Relaxed structures from a DFT study of interstitial Cl in InP (F-43m)

They can include metastable forms and reference structures, such as a clean host or a free molecule. Learned potentials proposed many of the starting structures, and made any amorphous part.

A periodic cell (ClIn27P27, net moment 1 μB), relaxed in DD-RSH-CAM:
55
Lattice="-8.8286 0 8.8286 0 8.8286 8.8286 -8.8286 8.8286 0" pbc="T T T"
In -5.895 2.97 2.947
In -5.913 8.815 2.94
In -2.974 0.201 2.973
P -4.409 4.419 4.412
P -7.361 7.327 4.415
P -10.26 10.347 4.455
In -2.945 2.969 5.896
In -11.57 5.729 5.87
In -5.894 5.869 5.894
In -8.812 8.815 5.883
In -2.941 8.816 5.912
In -8.841 14.695 5.881
In -6.614 0.596 6.617
P -10.275 7.325 7.341
P -13.168 10.266 7.334
P -7.341 10.302 7.341
P -7.346 4.372 7.352
P -4.415 7.328 7.361
P -10.289 13.219 7.364
In -8.806 5.856 8.811
In -11.779 8.776 8.814
In -5.885 8.817 8.81
In -14.723 11.675 8.791
In -8.833 11.737 8.832
In -11.79 14.665 8.814
In -5.882 14.697 8.838
In -9.036 17.599 9.036
P -13.202 13.08 10.216
P -10.289 4.402 10.294
P -13.253 7.339 10.308
P -7.335 7.327 10.279
P -10.276 10.212 10.28
P -16.235 10.265 10.315
P -4.454 10.348 10.26
P -7.365 13.221 10.291
P -10.479 16.093 10.479
In -5.86 5.733 11.573
In -11.762 5.88 11.761
In -8.813 8.774 11.78
In -11.751 11.67 11.754
In -17.625 11.798 11.786
In -8.817 14.666 11.789
P -12.883 15.835 12.893
P -13.245 10.252 13.245
P -7.33 10.261 13.169
P -10.212 13.079 13.207
P -16.144 13.27 13.231
P -10.308 7.339 13.254
Cl -14.399 16.07 14.398
In -8.785 11.676 14.723
In -14.692 11.773 14.692
P -10.311 10.264 16.234
P -13.227 13.265 16.151
P -16.434 16.081 16.43
In -11.779 11.797 17.627

A periodic cell (ClIn27P27, charge -1), relaxed in DD-RSH-CAM:
55
Lattice="-8.8286 0 8.8286 0 8.8286 8.8286 -8.8286 8.8286 0" pbc="T T T"
In 0.001 0.003 0.002
In -2.946 2.943 0.018
In -5.889 5.884 0.024
In -2.94 0.026 2.944
In -0.017 2.944 2.95
In -8.805 5.885 2.942
In -5.884 8.812 2.947
P -4.414 4.413 4.416
P -7.357 7.355 4.415
P -10.299 10.298 4.418
In -5.888 0.027 5.89
In -8.815 2.945 5.883
In -11.753 5.915 5.908
In -5.89 5.891 5.892
In -0.024 5.885 5.891
In -8.834 8.824 5.881
In -2.945 8.813 5.885
In -5.921 11.741 5.923
In -11.771 11.772 5.89
P -7.357 4.407 7.359
P -10.279 7.368 7.38
P -4.411 7.356 7.361
P -13.243 10.298 7.361
P -7.383 10.261 7.387
P -10.297 13.237 7.363
In -5.884 2.944 8.813
In -8.829 5.875 8.832
In -2.939 5.886 8.807
In -11.778 8.825 8.826
In -5.879 8.823 8.836
In -8.829 11.77 8.83
P -13.236 13.241 10.199
P -10.3 4.406 10.304
P -13.245 7.355 10.301
P -7.375 7.366 10.285
P -16.182 10.299 10.306
P -10.273 10.262 10.277
P -4.413 10.297 10.302
P -7.36 13.237 10.299
P -10.299 16.181 10.304
In -11.74 11.744 11.735
In -11.768 5.891 11.768
In -5.904 5.914 11.756
In -8.824 8.824 11.78
In -5.889 11.771 11.77
P -10.299 7.355 13.247
P -13.243 10.203 13.244
P -7.359 10.299 13.245
Cl -13.245 13.245 13.245
P -10.201 13.242 13.237
P -13.241 16.296 13.248
P -16.286 13.239 13.254
P -10.302 10.298 16.185
P -16.184 16.18 16.187
P -13.249 13.24 16.29

A periodic cell (ClIn27P27, atomic moments summing to 0.5 μB), relaxed in r2SCAN+rVV10:
55
Lattice="-8.8286 0 8.8286 0 8.8286 8.8286 -8.8286 8.8286 0" pbc="T T T"
In -2.948 2.938 0.021
In -6.091 8.623 2.94
In -2.956 5.876 2.955
In -8.833 11.756 2.963
P -4.445 4.416 4.418
P -10.338 10.297 4.415
P -7.522 7.252 4.455
In -8.823 2.968 5.864
In -2.967 2.96 5.886
In -5.925 5.883 5.88
In -8.939 8.798 5.905
In -6.074 11.76 6.095
P -4.478 7.492 7.22
P -10.307 13.272 7.315
P -7.368 4.411 7.365
P -10.383 7.323 7.386
P -7.512 10.24 7.446
P -13.259 10.298 7.356
In -2.943 6.086 8.628
In -5.879 2.957 8.826
In -8.855 5.89 8.823
In -17.631 8.841 8.836
In -11.835 8.817 8.844
In -5.923 8.835 8.839
In -5.897 14.692 8.845
In -8.916 11.779 8.856
P -13.301 13.503 10.053
P -10.298 4.402 10.319
P -13.278 7.333 10.335
P -7.376 7.342 10.302
P -10.336 10.229 10.282
P -16.17 10.293 10.32
P -4.44 10.293 10.296
P -7.389 13.234 10.29
P -10.315 16.222 10.271
In -11.162 12.502 11.049
In -8.824 8.846 11.746
In -5.887 5.903 11.76
In -2.969 8.832 11.76
In -5.908 11.789 11.752
In -8.923 14.667 11.751
Cl -13.324 11.416 12.144
P -10.269 7.343 13.216
P -7.366 10.308 13.227
P -16.153 13.21 13.243
P -10.349 13.257 13.32
P -13.265 16.191 13.25
P -13.668 9.925 13.596
In -5.911 8.843 14.711
In -11.638 8.866 14.685
In -17.626 14.704 14.688
In -11.84 14.704 14.732
P -10.266 10.327 16.202
P -13.268 13.203 16.21
P -16.176 16.171 16.19
